PtNiGe2Si2 (R-3m)

This crystal was modelled from CoNiGe2Si2 (R-3m; itself made from CoNiSi4 by substitution) by replacing Co by Pt.

The geometry is from r2SCAN (our DFT code, 500 eV cutoff) under symmetry constraints. Single-point runs followed with RPA@r2SCAN (VASP). Values from the hybrid HSE06 (our DFT code) and PBEsol (our DFT code) follow a separate relaxation.

Computing times, on virtual CPUs of a shared Intel Xeon server
Method | k-points | One run
r2SCAN (our DFT code) | 11×11×11 | 3.4 min on 1 CPU
PBEsol (our DFT code) | 11×11×11 | 2.6 min on 1 CPU
OFR2 (VASP) | 11×11×11 | not given
r2SCAN (our DFT code, second run) | 11×11×11 | 2.5 min on 1 CPU
HSE06 (our DFT code) | 9×9×9 | 1.9 min on 8 CPUs
HISS (our DFT code) | 9×9×9 | 3.6 min on 8 CPUs
RPA@r2SCAN (VASP) | n/a | not given
One run is the wall time to compute the 6-atom cell from scratch, at fixed geometry with those k-points, plus any analysis of its bands, orbitals and charges, which differs between methods. The RPA's time for a cell covers about twenty starts of its program, on the primitive cell and several k-meshes, which count as one run.

The properties listed below are for a state with no moment on Ni. The RPA's numerical error is about 5 meV per atom in a crystal with a clear gap and 15 in one without, or at times three times that, so it doesn't resolve smaller differences. Its formation energies count from magnetic elements whose own energies can be 0.1 to 0.2 eV per atom off. HSE06 tends to make a metal's bands too wide and its moments too large, so a GGA is often nearer to measurement. The density of states is a broadened average over interpolated bands, and can be 20% or more from the value at the Fermi level itself.

Trigonal, R-3m (No. 166, hexagonal axes), with a = 4.054 Å, c = 19.860 Å
Si 6c (0, 0, 0.3786)
Pt 3a (0, 0, 0)
Ni 3b (0, 0, 1/2)
Ge 6c (0, 0, 0.1289)

Property | r2SCAN | HSE06 | PBEsol | RPA@r2SCAN
Formation energy (eV/atom) | −0.247 | −0.303 | −0.348 | −0.173
Volume per atom (Å³) | 15.70 | 15.61 | 15.62 | n/a
Bulk modulus (GPa) | n/a | n/a | 143 | n/a
Density of states at E_F (states/eV per atom) | 0.32 | 0.26 | 0.34 | n/a
Highest phonon at Γ (cm⁻¹) | 299 | 303 | 300 | n/a

It has no band gap in r2SCAN. It has none in HSE06 or HISS either.

At 0 K, r2SCAN finds no imaginary vibration at the zone centre.